Relaxed structures: Cs2PoI6

Biaxial strain was applied to Cs2PoI6 in the (110) plane. Positive strain is tensile. The atoms and the rest of the lattice relaxed, so that the only stress is the imposed one.

Cs2PoI6 (Fm-3m), relaxed in rev-vdW-DF2 (VASP):
{"group": "Fm-3m", "cell": {"a": 11.79}, "sites": [["Cs", "8c", 0.25, 0.25, 0.25], ["I", "24e", 0, 0, 0.2556], ["Po", "4a", 0, 0, 0]]}

Cs2PoI6 (Fm-3m), relaxed in r2SCAN+D3(BJ) (our DFT code):
{"group": "Fm-3m", "cell": {"a": 11.846}, "sites": [["Cs", "8c", 0.25, 0.25, 0.25], ["I", "24e", 0, 0, 0.2533], ["Po", "4a", 0, 0, 0]]}

Cs2PoI6 (Fm-3m), relaxed in optB88-vdW (CP2K):
{"group": "Fm-3m", "cell": {"a": 11.979}, "sites": [["Cs", "8c", 0.25, 0.25, 0.25], ["I", "24e", 0, 0, 0.2563], ["Po", "4a", 0, 0, 0]]}

Cs2PoI6 (Fm-3m), +1.5% biaxial strain in the (110) plane, relaxed in r2SCAN (our DFT code):
{"group": "Immm", "cell": {"a": 8.413, "b": 8.614, "c": 12.181}, "sites": [["Cs", "4j", 0, 0.5, 0.2488], ["I", "4i", 0, 0, 0.2477], ["I", "8n", 0.2481, 0.2514, 0.5], ["Po", "2a", 0, 0, 0]]}

Cs2PoI6 (Fm-3m), +1.5% biaxial strain in the (110) plane, relaxed in PBEsol (our DFT code):
{"group": "Immm", "cell": {"a": 8.202, "b": 8.408, "c": 11.891}, "sites": [["Cs", "4j", 0, 0.5, 0.249], ["I", "4i", 0, 0, 0.2519], ["I", "8n", 0.244, 0.2473, 0.5], ["Po", "2a", 0, 0, 0]]}

Cs2PoI6 (Fm-3m), +1.5% biaxial strain in the (110) plane, relaxed in r2SCAN+D3(BJ) (our DFT code):
{"group": "Immm", "cell": {"a": 8.303, "b": 8.501, "c": 12.023}, "sites": [["Cs", "4j", 0, 0.5, 0.2489], ["I", "4i", 0, 0, 0.2503], ["I", "8n", 0.2457, 0.2486, 0.5], ["Po", "2a", 0, 0, 0]]}

Cs2PoI6 (Fm-3m), +1.5% biaxial strain in the (110) plane, relaxed in optB88-vdW (CP2K):
{"group": "Immm", "cell": {"a": 8.386, "b": 8.597, "c": 12.158}, "sites": [["Cs", "4j", 0, 0.5, 0.249], ["I", "4i", 0, 0, 0.2534], ["I", "8n", 0.2429, 0.2451, 0.5], ["Po", "2a", 0, 0, 0]]}

Cs2PoI6 (Fm-3m), +3% biaxial strain in the (110) plane, relaxed in r2SCAN (our DFT code):
{"group": "Immm", "cell": {"a": 8.358, "b": 8.741, "c": 12.361}, "sites": [["Cs", "4j", 0, 0.5, 0.2482], ["I", "4i", 0, 0, 0.2446], ["I", "8n", 0.2472, 0.2538, 0.5], ["Po", "2a", 0, 0, 0]]}

Cs2PoI6 (Fm-3m), +3% biaxial strain in the (110) plane, relaxed in PBEsol (our DFT code):
{"group": "Immm", "cell": {"a": 8.154, "b": 8.532, "c": 12.067}, "sites": [["Cs", "4j", 0, 0.5, 0.2483], ["I", "4i", 0, 0, 0.2487], ["I", "8n", 0.2432, 0.2494, 0.5], ["Po", "2a", 0, 0, 0]]}

Cs2PoI6 (Fm-3m), +3% biaxial strain in the (110) plane, relaxed in r2SCAN+D3(BJ) (our DFT code):
{"group": "Immm", "cell": {"a": 8.248, "b": 8.627, "c": 12.2}, "sites": [["Cs", "4j", 0, 0.5, 0.2482], ["I", "4i", 0, 0, 0.2472], ["I", "8n", 0.2451, 0.2507, 0.5], ["Po", "2a", 0, 0, 0]]}

Cs2PoI6 (Fm-3m), +3% biaxial strain in the (110) plane, relaxed in optB88-vdW (CP2K):
{"group": "Immm", "cell": {"a": 8.322, "b": 8.724, "c": 12.338}, "sites": [["Cs", "4j", 0, 0.5, 0.2483], ["I", "4i", 0, 0, 0.2505], ["I", "8n", 0.2423, 0.2466, 0.5], ["Po", "2a", 0, 0, 0]]}

Cs2PoI6 (Fm-3m), +4.5% biaxial strain in the (110) plane, relaxed in r2SCAN (our DFT code):
{"group": "Immm", "cell": {"a": 8.319, "b": 8.868, "c": 12.541}, "sites": [["Cs", "4j", 0, 0.5, 0.248], ["I", "4i", 0, 0, 0.2415], ["I", "8n", 0.2467, 0.2565, 0.5], ["Po", "2a", 0, 0, 0]]}

Cs2PoI6 (Fm-3m), +4.5% biaxial strain in the (110) plane, relaxed in PBEsol (our DFT code):
{"group": "Immm", "cell": {"a": 8.116, "b": 8.657, "c": 12.242}, "sites": [["Cs", "4j", 0, 0.5, 0.2478], ["I", "4i", 0, 0, 0.2455], ["I", "8n", 0.2425, 0.2522, 0.5], ["Po", "2a", 0, 0, 0]]}

Cs2PoI6 (Fm-3m), +4.5% biaxial strain in the (110) plane, relaxed in rev-vdW-DF2 (VASP):
{"group": "Immm", "cell": {"a": 8.165, "b": 8.712, "c": 12.321}, "sites": [["Cs", "4j", 0, 0.5, 0.2475], ["I", "4i", 0, 0, 0.2466], ["I", "8n", 0.2426, 0.2504, 0.5], ["Po", "2a", 0, 0, 0]]}

Cs2PoI6 (Fm-3m), +4.5% biaxial strain in the (110) plane, relaxed in r2SCAN+D3(BJ) (our DFT code):
{"group": "Immm", "cell": {"a": 8.209, "b": 8.753, "c": 12.378}, "sites": [["Cs", "4j", 0, 0.5, 0.2475], ["I", "4i", 0, 0, 0.2443], ["I", "8n", 0.2446, 0.2531, 0.5], ["Po", "2a", 0, 0, 0]]}

Cs2PoI6 (Fm-3m), +4.5% biaxial strain in the (110) plane, relaxed in optB88-vdW (CP2K):
{"group": "Immm", "cell": {"a": 8.271, "b": 8.851, "c": 12.518}, "sites": [["Cs", "4j", 0, 0.5, 0.2472], ["I", "4i", 0, 0, 0.2476], ["I", "8n", 0.2418, 0.2487, 0.5], ["Po", "2a", 0, 0, 0]]}

Cs2PoI6 (Fm-3m), +4.5% biaxial strain in the (110) plane, other dimensions held, relaxed in r2SCAN (our DFT code):
{"group": "Immm", "cell": {"a": 8.486, "b": 8.868, "c": 12.541}, "sites": [["Cs", "4j", 0, 0.5, 0.249], ["I", "4i", 0, 0, 0.2415], ["I", "8n", 0.2499, 0.2573, 0.5], ["Po", "2a", 0, 0, 0]]}

Cs2PoI6 (Fm-3m), +4.5% biaxial strain in the (110) plane, other dimensions held, relaxed in PBEsol (our DFT code):
{"group": "Immm", "cell": {"a": 8.284, "b": 8.657, "c": 12.242}, "sites": [["Cs", "4j", 0, 0.5, 0.2483], ["I", "4i", 0, 0, 0.2456], ["I", "8n", 0.2454, 0.2536, 0.5], ["Po", "2a", 0, 0, 0]]}

Cs2PoI6 (Fm-3m), +4.5% biaxial strain in the (110) plane, other dimensions held, relaxed in r2SCAN+D3(BJ) (our DFT code):
{"group": "Immm", "cell": {"a": 8.376, "b": 8.753, "c": 12.378}, "sites": [["Cs", "4j", 0, 0.5, 0.2486], ["I", "4i", 0, 0, 0.2444], ["I", "8n", 0.2475, 0.2541, 0.5], ["Po", "2a", 0, 0, 0]]}

Cs2PoI6 (Fm-3m), +4.5% biaxial strain in the (110) plane, other dimensions held, relaxed in optB88-vdW (CP2K):
{"group": "Immm", "cell": {"a": 8.47, "b": 8.851, "c": 12.518}, "sites": [["Cs", "4j", 0, 0.5, 0.2482], ["I", "4i", 0, 0, 0.2478], ["I", "8n", 0.2447, 0.2502, 0.5], ["Po", "2a", 0, 0, 0]]}
